Trigonal Hf2SnS4Se2 from first principles

The starting structure is that of HfS2 (P-3m1), with 1/3 of the S replaced by Se and 1/3 of the Hf replaced by Sn in one ordered arrangement.

HSE06+D3: hybrid DFT (VASP), gave the structure
r2SCAN+D3(BJ): meta-GGA DFT (our DFT code), relaxed for itself
MACE-MPA-0+D3(BJ): machine-learned potential, relaxed for itself

Computing times, on virtual CPUs of a shared AMD EPYC server
Method | k-points | One run
HSE06+D3 (VASP) | 4×4×1 | not given
r2SCAN+D3(BJ) (our DFT code) | 8×8×2 | 42 s on 1 CPU
r2SCAN+D3(BJ)-ATM (our DFT code) | 8×8×2 | 33 s on 1 CPU
SCAN+rVV10 (VASP) | 8×8×2 | not given
DD-r2SCANH (our DFT code) | 4×4×1 | 60 s on 1 CPU
MACE-MPA-0+D3(BJ) | n/a | under 1 s on 1 CPU
One run is the wall time to compute the 9-atom cell from scratch, at fixed geometry with those k-points, plus any analysis of its bands, orbitals and charges, which differs between methods. One run of DD-r2SCANH (our DFT code) leaves out the run for its permittivity. Semilocal runs correct the energies, forces and stresses of HSE06+D3 (VASP) for a coarse k-mesh, and a single run's time leaves them out.

The formation energy's elemental references include the S8 molecule. HSE06+D3 (VASP): In tests on layered crystals, this functional mostly had a layer's own lattice within 1%, but put the layers 2 to 3% too far apart. The HSE06+D3 k-mesh is coarse, which can put its gap about 0.05 eV off.

The crystal is trigonal (P-3m1). Its primitive cell in JSON:
{"lattice_angstrom": [[0.0, 3.1869, 1.84], [0.0, -3.1869, 1.84], [18.5157, 0.0, 0.0]], "species": ["S", "S", "S", "S", "Se", "Se", "Sn", "Hf", "Hf"], "fractional": [[0.6667, 0.3333, 0.086], [0.3333, 0.6667, 0.914], [0.3333, 0.6667, 0.2377], [0.6667, 0.3333, 0.7623], [0.6667, 0.3333, 0.4133], [0.3333, 0.6667, 0.5867], [0.0, 0.0, 0.5], [0.0, 0.0, 0.8382], [0.0, 0.0, 0.1618]]}

Method | Band gap (eV) | Formation energy (eV/atom) | Volume per atom (Å³) | Bulk modulus (GPa)
HSE06+D3 | 1.23 | n/a | 24.13 | n/a
r2SCAN+D3(BJ) | 0.82 | −1.395 | 23.71 | n/a
MACE-MPA-0+D3(BJ) | n/a | −1.251 | 23.22 | 35

In HSE06+D3 the gap is indirect. VdW-DF-cx in the program VASP disagrees on the band gap, giving 0.29 eV. rVV10 in our DFT code disagrees on the band gap, giving 0.37 eV.

At 0 K, HSE06+D3 finds no imaginary vibration at the zone centre, though r2SCAN+D3(BJ)-ATM in our DFT code finds a vibration that is very soft or unstable.